Relaxed structures: NaZnSb

In NaZnSb, every Na atom was replaced by Li or In. Each began in the structure of NaZnSb, and the atoms and the lattice relaxed within its symmetry.

LiZnSb (P4/nmm), relaxed in PBEsol:
{"group": "P4/nmm", "origin": 2, "cell": {"a": 4.241, "c": 6.704}, "sites": [["Li", "2c", 0.25, 0.25, 0.3199], ["Sb", "2c", 0.25, 0.25, 0.742], ["Zn", "2a", 0.25, 0.75, 0]]}

InZnSb (P4/nmm), held on the lattice of NaZnSb, relaxed in PBEsol:
{"group": "P4/nmm", "origin": 2, "cell": {"a": 4.395, "c": 7.4}, "sites": [["In", "2c", 0.25, 0.25, 0.3518], ["Sb", "2c", 0.25, 0.25, 0.7732], ["Zn", "2a", 0.25, 0.75, 0]]}
